Crystal record: InScAl2Sb4 (Pmm2)

This crystal was built from InGaAl2Sb4 (Pmm2; itself made from InAlSb2 by substitution) by replacing Ga by Sc.

The geometry is from PBEsol (VASP, 520 eV cutoff) under symmetry constraints. Single-point runs followed with the hybrid HSE06 (VASP). Values from the machine-learned potential PET-OMAD-S follow a separate relaxation.

Computing times, on virtual CPUs of a shared server
Method | k-points | One run
PBEsol (VASP) | 9×4×6 | 3.3 min on 2 CPUs
r2SCAN (VASP) | 9×4×6 | 10 min on 2 CPUs
HSE06 (VASP) | 5×3×3 | 6.6 min on 8 CPUs
PET-OMAD-S | n/a | under 1 s on 1 CPU
One run is the wall time to compute the 8-atom cell from scratch, at fixed geometry with those k-points, plus any analysis of its bands, orbitals and charges, which differs between methods.

The HSE06 k-mesh misses a band edge, which was reached by a step of 0.14 eV along the PBEsol bands.

The crystal is orthorhombic, Pmm2 (No. 25), with a = 4.454 Å, b = 8.841 Å, c = 6.500 Å. Its sites are Al 2g (0, 0.254, 0.000); Sc 1c (1/2, 0, 0.491); In 1d (1/2, 1/2, 0.505); Sb 2h (1/2, 0.246, 0.768), 1a (0, 0, 0.226), 1b (0, 1/2, 0.241). Sc has 4 Sb at 2.81 to 2.83 Å; Al has 4 Sb at 2.68 to 2.69 Å; In has 4 Sb at 2.81 to 2.82 Å.

Property | Method and value
Band gap (eV) | PBEsol gives 0.66, HSE06 gives 1.38
Formation energy (eV/atom) | PBEsol gives −0.136, PET-OMAD-S gives −0.143
Volume per atom (Å³) | PBEsol gives 31.99, PET-OMAD-S gives 31.82
Bulk modulus (GPa) | PET-OMAD-S gives 47
Harmonic-mean electron mass (m_e) | PBEsol gives 0.583
Harmonic-mean hole mass (m_e) | PBEsol gives 0.31

In PBEsol the gap is indirect; the valence edge is mainly Sb p; the conduction edge is mainly Sc d. Local-orbital revPBE in the program SIESTA disagrees on the harmonic-mean electron mass, giving 0.197 m_e.

At 0 K, PET-OMAD-S finds no imaginary vibration in a supercell of 32 atoms.